Relaxed structures: CdZnO2

The Zn and Cd atoms of CdZnO2 were arranged in different patterns on the sites that they share. All patterns used one cell of 12 atoms with 6 of these sites, and the atoms and the lattice relaxed.

CdZnO2 (Cm), Cm order with 61% unlike pairs, relaxed in PBEsol (VASP):
{"group": "Cm", "cell": {"a": 17.558, "b": 3.36, "c": 5.968, "beta": 108.92}, "sites": [["Cd", "2a", 0.167, 0, 0.8508], ["Cd", "2a", 0.3337, 0, 0.6634], ["Cd", "2a", 0.4997, 0, 0.4954], ["O", "2a", 0.1202, 0, 0.1493], ["O", "2a", 0.1308, 0.5, 0.607], ["O", "2a", 0.2846, 0.5, 0.4205], ["O", "2a", 0.2985, 0, 0.9828], ["O", "2a", 0.4504, 0.5, 0.2607], ["O", "2a", 0.4671, 0, 0.8218], ["Zn", "2a", 0.0005, 0, 0.0094], ["Zn", "2a", 0.1651, 0.5, 0.3267], ["Zn", "2a", 0.3324, 0.5, 0.1622]]}

CdZnO2 (Cm), Cm order with 44% unlike pairs, relaxed in PBEsol (VASP):
{"group": "Cm", "cell": {"a": 17.883, "b": 3.366, "c": 5.881, "beta": 109.19}, "sites": [["Cd", "2a", 0.175, 0.5, 0.3639], ["Cd", "2a", 0.1768, 0, 0.8703], ["Cd", "2a", 0.348, 0, 0.7051], ["O", "2a", 0.1204, 0, 0.1433], ["O", "2a", 0.1212, 0.5, 0.6433], ["O", "2a", 0.3032, 0.5, 0.4637], ["O", "2a", 0.3075, 0, 0.0187], ["O", "2a", 0.4665, 0.5, 0.3193], ["O", "2a", 0.4767, 0, 0.8291], ["Zn", "2a", 0.0055, 0.5, 0.523], ["Zn", "2a", 0.0061, 0, 0.0295], ["Zn", "2a", 0.3486, 0.5, 0.2019]]}
